Relaxed structures: MnCr2GeTe6

In MnCr2GeTe6, one Cr atom in 6 (site 1 of 2) was replaced by Co, Sn or Pb. All runs used one cell of 30 atoms, in which the atoms and the lattice relaxed.

MnCr2GeTe6 (R3), spin-polarized, relaxed in PBEsol:
{"group": "R3", "cell": {"a": 6.891, "c": 18.208}, "sites": [["Cr", "3a", 0, 0, 0.3125], ["Cr", "3a", 0, 0, 0.8076], ["Ge", "3a", 0, 0, 0.5061], ["Mn", "3a", 0, 0, 0.9993], ["Te", "9b", 0.0019, 0.6808, 0.4018], ["Te", "9b", 0.0207, 0.3761, 0.5724]]}

Co substituting for Cr (site 1 of 2) in MnCr2GeTe6 (R3), 1 in 6, spin-polarized, relaxed in PBEsol:
30
Lattice="3.4232 5.9291 0 3.4232 -5.9291 0 0 0 -18.1059" pbc="T T T"
Te 4.543 -3.854 -16.924
Te 1.237 -2.007 -16.924
Te 4.489 -0.068 -16.924
Cr 3.423 1.976 -15.572
Ge 3.423 -1.976 -15.017
Te 2.274 0.251 -13.785
Te 5.492 1.844 -13.785
Te 2.504 3.834 -13.785
Cr 0 0 -12.431
Mn 3.423 1.976 -12.083
Te 4.514 -4.023 -10.805
Te 1.106 -1.898 -10.805
Te 4.65 -0.009 -10.805
Cr 3.423 -1.976 -9.476
Ge 0 0 -8.896
Te 2.282 -3.691 -7.681
Te 5.479 -2.107 -7.681
Te 2.509 -0.131 -7.681
Cr 3.423 1.976 -6.355
Mn 3.423 -1.976 -5.941
Te 4.614 0.085 -4.758
Te 1.19 1.891 -4.758
Te 4.466 3.953 -4.758
Co 0 0 -3.486
Ge 3.423 1.976 -2.939
Te 2.536 -4.134 -1.788
Te 5.735 -1.666 -1.788
Te 1.999 -0.129 -1.788
Cr 3.423 -1.976 -0.473
Mn 0 0 -0.033

Sn substituting for Cr (site 1 of 2) in MnCr2GeTe6 (R3), 1 in 6, spin-polarized, relaxed in PBEsol:
30
Lattice="3.4579 5.9893 0 3.4579 -5.9893 0 0 0 -18.6423" pbc="T T T"
Mn 0 0 -18.512
Te 4.579 -3.923 -17.238
Te 1.229 -2.004 -17.238
Te 4.566 -0.062 -17.238
Cr 3.458 1.996 -15.918
Ge 3.458 -1.996 -15.366
Te 2.304 0.254 -14.151
Te 5.544 1.868 -14.151
Te 2.526 3.867 -14.151
Cr 0 0 -12.83
Mn 3.458 1.996 -12.459
Te 4.56 -4.065 -11.213
Te 1.115 -1.916 -11.213
Te 4.699 -0.008 -11.213
Cr 3.458 -1.996 -9.898
Ge 0 0 -9.312
Te 2.305 -3.751 -8.123
Te 5.554 -2.118 -8.123
Te 2.515 -0.121 -8.123
Cr 3.458 1.996 -6.783
Mn 3.458 -1.996 -6.466
Te 4.215 0.08 -5.06
Te 1.42 2.299 -5.06
Te 4.739 3.61 -5.06
Sn 0 0 -3.885
Ge 3.458 1.996 -2.732
Te 2.524 -4.095 -1.523
Te 5.742 -1.756 -1.523
Te 2.107 -0.139 -1.523
Cr 3.458 -1.996 -0.18

Pb substituting for Cr (site 1 of 2) in MnCr2GeTe6 (R3), 1 in 6, spin-polarized, relaxed in PBEsol:
30
Lattice="3.4626 5.9974 0 3.4626 -5.9974 0 0 0 -18.7428" pbc="T T T"
Mn 0 0 -18.594
Te 4.583 -3.94 -17.29
Te 1.221 -1.999 -17.29
Te 4.583 -0.058 -17.29
Cr 3.463 1.999 -15.984
Ge 3.463 -1.999 -15.429
Te 2.307 0.255 -14.217
Te 5.551 1.871 -14.217
Te 2.53 3.872 -14.217
Cr 0 0 -12.901
Mn 3.463 1.999 -12.529
Te 4.565 -4.069 -11.288
Te 1.119 -1.919 -11.288
Te 4.704 -0.009 -11.288
Cr 3.463 -1.999 -9.968
Ge 0 0 -9.393
Te 2.308 -3.764 -8.21
Te 5.569 -2.117 -8.21
Te 2.511 -0.116 -8.21
Cr 3.463 1.999 -6.864
Mn 3.463 -1.999 -6.568
Te 4.12 0.074 -5.132
Te 1.467 2.392 -5.132
Te 4.801 3.531 -5.132
Pb 0 0 -3.959
Ge 3.463 1.999 -2.663
Te 2.528 -4.074 -1.481
Te 5.727 -1.771 -1.481
Te 2.133 -0.153 -1.481
Cr 3.463 -1.999 -0.104
